Crystal record: InBP2 (P-3m1)

InBP2 was modelled from AlBN2 (P-3m1; itself made from BN by substitution) by replacing N by P, then replacing Al by In.

How was it computed?
PBE+D3(BJ): plane-wave DFT (VASP), gave the structure

Computing times, on virtual CPUs of a shared server
Method | k-points | One run
PBE+D3(BJ) (VASP) | 14×14×3 | 2.3 min on 1 CPU
revTPSS (VASP) | 14×14×3 | 10 min on 1 CPU
One run is the wall time to compute the 8-atom cell from scratch, at fixed geometry with those k-points, plus any analysis of its bands, orbitals and charges, which differs between methods.

The cell's proportions changed by 27% as it relaxed. A machine-learned potential finds that this structure, once disturbed, distorts and gains at least 51 meV per atom. The density of states is a broadened average over interpolated bands, and can be 20% or more from the value at the Fermi level itself. The formation energy's elemental references include orthorhombic P.

What does the calculation predict?
Formation energy (eV/atom): PBE+D3(BJ) gives −0.001
Volume per atom (Å³): PBE+D3(BJ) gives 17.54
Density of states at E_F (states/eV per atom): PBE+D3(BJ) gives 0.23

It has no band gap in PBE+D3(BJ), and the states at the Fermi level are mainly In p and P p.

Where are the atoms?
The crystal is trigonal (P-3m1). Its primitive cell in JSON:
{"lattice_angstrom": [[3.2118, 0.0, 0.0], [-1.6059, 2.7815, 0.0], [0.0, 0.0, 15.7104]], "species": ["B", "B", "P", "P", "P", "P", "In", "In"], "fractional": [[0.0, 0.0, 0.6132], [0.0, 0.0, 0.3868], [0.6667, 0.3333, 0.9598], [0.3333, 0.6667, 0.0402], [0.6667, 0.3333, 0.3995], [0.3333, 0.6667, 0.6005], [0.0, 0.0, 0.2135], [0.0, 0.0, 0.7865]]}